Relaxed structures: Ge

Biaxial strain was applied to pure Ge in the (100) plane. Positive strain is tensile. The atoms and the rest of the lattice relaxed, so that the only stress is the imposed one.

Ge (P43212), relaxed in HSE06 (VASP):
{"group": "P4_32_12", "cell": {"a": 5.928, "c": 7.062}, "sites": [["Ge", "4a", 0.0854, 0.0854, 0], ["Ge", "8b", 0.129, 0.6689, 0.9971]]}

Ge (P43212), relaxed in LDA (VASP):
{"group": "P4_32_12", "cell": {"a": 5.913, "c": 6.926}, "sites": [["Ge", "4a", 0.0888, 0.0888, 0], ["Ge", "8b", 0.1303, 0.6724, 0.0077]]}

Ge (P43212), -1.5% biaxial strain in the (100) plane, relaxed in HSE06 (VASP):
{"group": "P2_12_12_1", "cell": {"a": 5.84, "b": 5.953, "c": 6.957}, "sites": [["Ge", "4a", 0.0793, 0.8695, 0.8748], ["Ge", "4a", 0.1218, 0.1699, 0.1228], ["Ge", "4a", 0.1611, 0.5848, 0.1245]]}

Ge (P43212), -1.5% biaxial strain in the (100) plane, relaxed in PBEsol (GPAW):
{"group": "P2_12_12_1", "cell": {"a": 5.848, "b": 5.971, "c": 6.853}, "sites": [["Ge", "4a", 0.0748, 0.8668, 0.8627], ["Ge", "4a", 0.1201, 0.1728, 0.1104], ["Ge", "4a", 0.156, 0.5875, 0.1243]]}

Ge (P43212), -1.5% biaxial strain in the (100) plane, relaxed in r2SCAN (VASP):
{"group": "P2_12_12_1", "cell": {"a": 5.861, "b": 5.977, "c": 6.968}, "sites": [["Ge", "4a", 0.0784, 0.8711, 0.877], ["Ge", "4a", 0.1235, 0.17, 0.1251], ["Ge", "4a", 0.1618, 0.5833, 0.1244]]}

Ge (P43212), -1.5% biaxial strain in the (100) plane, relaxed in LDA (VASP):
{"group": "P2_12_12_1", "cell": {"a": 5.825, "b": 5.947, "c": 6.823}, "sites": [["Ge", "4a", 0.0748, 0.8675, 0.8637], ["Ge", "4a", 0.1207, 0.1731, 0.1113], ["Ge", "4a", 0.1563, 0.5875, 0.1243]]}

Ge (P43212), +1.5% biaxial strain in the (100) plane, relaxed in HSE06 (VASP):
{"group": "P2_12_12_1", "cell": {"a": 5.907, "b": 6.018, "c": 7.169}, "sites": [["Ge", "4a", 0.0823, 0.8702, 0.3831], ["Ge", "4a", 0.1224, 0.167, 0.6313], ["Ge", "4a", 0.1643, 0.5818, 0.6246]]}

Ge (P43212), +1.5% biaxial strain in the (100) plane, relaxed in PBEsol (GPAW):
{"group": "P2_12_12_1", "cell": {"a": 5.908, "b": 6.027, "c": 7.061}, "sites": [["Ge", "4a", 0.0785, 0.8682, 0.3724], ["Ge", "4a", 0.1212, 0.1697, 0.6203], ["Ge", "4a", 0.1602, 0.5844, 0.6245]]}

Ge (P43212), +1.5% biaxial strain in the (100) plane, relaxed in r2SCAN (VASP):
{"group": "P2_12_12_1", "cell": {"a": 5.927, "b": 6.039, "c": 7.18}, "sites": [["Ge", "4a", 0.0815, 0.8721, 0.3846], ["Ge", "4a", 0.1238, 0.1679, 0.633], ["Ge", "4a", 0.1653, 0.5813, 0.6246]]}

Ge (P43212), +1.5% biaxial strain in the (100) plane, relaxed in LDA (VASP):
{"group": "P2_12_12_1", "cell": {"a": 5.883, "b": 6.002, "c": 7.03}, "sites": [["Ge", "4a", 0.0783, 0.8688, 0.373], ["Ge", "4a", 0.1217, 0.1699, 0.621], ["Ge", "4a", 0.1602, 0.5843, 0.6244]]}

Ge (P43212), +3% biaxial strain in the (100) plane, relaxed in HSE06 (VASP):
{"group": "P2_12_12_1", "cell": {"a": 5.894, "b": 6.107, "c": 7.275}, "sites": [["Ge", "4a", 0.0832, 0.8694, 0.388], ["Ge", "4a", 0.1241, 0.1653, 0.6346], ["Ge", "4a", 0.1642, 0.5788, 0.6245]]}

Ge (P43212), +3% biaxial strain in the (100) plane, relaxed in PBEsol (GPAW):
{"group": "P2_12_12_1", "cell": {"a": 5.881, "b": 6.116, "c": 7.166}, "sites": [["Ge", "4a", 0.0796, 0.8674, 0.3781], ["Ge", "4a", 0.1232, 0.1674, 0.624], ["Ge", "4a", 0.1597, 0.5804, 0.6242]]}

Ge (P43212), +3% biaxial strain in the (100) plane, relaxed in r2SCAN (VASP):
{"group": "P2_12_12_1", "cell": {"a": 5.904, "b": 6.129, "c": 7.286}, "sites": [["Ge", "4a", 0.0821, 0.8714, 0.3892], ["Ge", "4a", 0.1254, 0.1661, 0.6362], ["Ge", "4a", 0.1647, 0.5781, 0.6242]]}

Ge (P43212), +3% biaxial strain in the (100) plane, relaxed in LDA (VASP):
{"group": "P2_12_12_1", "cell": {"a": 5.855, "b": 6.091, "c": 7.134}, "sites": [["Ge", "4a", 0.0795, 0.8681, 0.3787], ["Ge", "4a", 0.1236, 0.1678, 0.6246], ["Ge", "4a", 0.1599, 0.5805, 0.6241]]}

Ge (P43212), +3% biaxial strain in the (100) plane, other dimensions held, relaxed in HSE06 (VASP):
{"group": "P2_12_12_1", "cell": {"a": 5.929, "b": 6.107, "c": 7.275}, "sites": [["Ge", "4a", 0.0833, 0.8701, 0.3882], ["Ge", "4a", 0.1238, 0.1656, 0.6353], ["Ge", "4a", 0.165, 0.5794, 0.6246]]}

Ge (P43212), +3% biaxial strain in the (100) plane, other dimensions held, relaxed in PBEsol (GPAW):
{"group": "P2_12_12_1", "cell": {"a": 5.938, "b": 6.116, "c": 7.166}, "sites": [["Ge", "4a", 0.0799, 0.8686, 0.3784], ["Ge", "4a", 0.1227, 0.1681, 0.6254], ["Ge", "4a", 0.1616, 0.5814, 0.6244]]}

Ge (P43212), +3% biaxial strain in the (100) plane, other dimensions held, relaxed in r2SCAN (VASP):
{"group": "P2_12_12_1", "cell": {"a": 5.95, "b": 6.129, "c": 7.286}, "sites": [["Ge", "4a", 0.0822, 0.8721, 0.3893], ["Ge", "4a", 0.1249, 0.1665, 0.637], ["Ge", "4a", 0.1658, 0.5789, 0.6244]]}

Ge (P43212), +3% biaxial strain in the (100) plane, other dimensions held, relaxed in LDA (VASP):
{"group": "P2_12_12_1", "cell": {"a": 5.913, "b": 6.091, "c": 7.134}, "sites": [["Ge", "4a", 0.0798, 0.8692, 0.379], ["Ge", "4a", 0.1231, 0.1684, 0.6259], ["Ge", "4a", 0.1617, 0.5815, 0.6244]]}
